Relaxed structures: ZrTi2N3

Biaxial strain was applied to ZrTi2N3 in the (001) plane. Positive strain is tensile. Indices refer to the conventional cell of the ordered crystal (Immm). On the cubic axes of the simpler crystal in which Ti and Zr aren't told apart, (001) is of the type {110}. The atoms and the rest of the lattice relaxed, so that the only stress is the imposed one.

ZrTi2N3 (Immm), -0.5% biaxial strain in the (001) plane, relaxed in r2SCAN (VASP):
{"group": "Immm", "cell": {"a": 3.072, "b": 4.361, "c": 9.305}, "sites": [["N", "2d", 0, 0.5, 0], ["N", "4j", 0, 0.5, 0.3254], ["Ti", "4i", 0, 0, 0.3291], ["Zr", "2a", 0, 0, 0]]}

ZrTi2N3 (Immm), -0.5% biaxial strain in the (001) plane, relaxed in PBEsol (VASP):
{"group": "Immm", "cell": {"a": 3.047, "b": 4.33, "c": 9.228}, "sites": [["N", "2d", 0, 0.5, 0], ["N", "4j", 0, 0.5, 0.3246], ["Ti", "4i", 0, 0, 0.3303], ["Zr", "2a", 0, 0, 0]]}

ZrTi2N3 (Immm), +0.5% biaxial strain in the (001) plane, relaxed in r2SCAN (VASP):
{"group": "Immm", "cell": {"a": 3.103, "b": 4.405, "c": 9.245}, "sites": [["N", "2d", 0, 0.5, 0], ["N", "4j", 0, 0.5, 0.3255], ["Ti", "4i", 0, 0, 0.3297], ["Zr", "2a", 0, 0, 0]]}

ZrTi2N3 (Immm), +0.5% biaxial strain in the (001) plane, relaxed in PBEsol (VASP):
{"group": "Immm", "cell": {"a": 3.078, "b": 4.373, "c": 9.168}, "sites": [["N", "2d", 0, 0.5, 0], ["N", "4j", 0, 0.5, 0.3248], ["Ti", "4i", 0, 0, 0.3308], ["Zr", "2a", 0, 0, 0]]}

ZrTi2N3 (Immm), +1% biaxial strain in the (001) plane, relaxed in r2SCAN (VASP):
{"group": "Immm", "cell": {"a": 3.119, "b": 4.427, "c": 9.216}, "sites": [["N", "2d", 0, 0.5, 0], ["N", "4j", 0, 0.5, 0.3256], ["Ti", "4i", 0, 0, 0.33], ["Zr", "2a", 0, 0, 0]]}

ZrTi2N3 (Immm), +1% biaxial strain in the (001) plane, relaxed in PBEsol (VASP):
{"group": "Immm", "cell": {"a": 3.093, "b": 4.395, "c": 9.139}, "sites": [["N", "2d", 0, 0.5, 0], ["N", "4j", 0, 0.5, 0.3249], ["Ti", "4i", 0, 0, 0.331], ["Zr", "2a", 0, 0, 0]]}

ZrTi2N3 (Immm), +1% biaxial strain in the (001) plane, other dimensions held, relaxed in r2SCAN (VASP):
{"group": "Immm", "cell": {"a": 3.119, "b": 4.427, "c": 9.274}, "sites": [["N", "2d", 0, 0.5, 0], ["N", "4j", 0, 0.5, 0.3257], ["Ti", "4i", 0, 0, 0.3295], ["Zr", "2a", 0, 0, 0]]}

ZrTi2N3 (Immm), +1% biaxial strain in the (001) plane, other dimensions held, relaxed in PBEsol (VASP):
{"group": "Immm", "cell": {"a": 3.093, "b": 4.395, "c": 9.198}, "sites": [["N", "2d", 0, 0.5, 0], ["N", "4j", 0, 0.5, 0.325], ["Ti", "4i", 0, 0, 0.3306], ["Zr", "2a", 0, 0, 0]]}
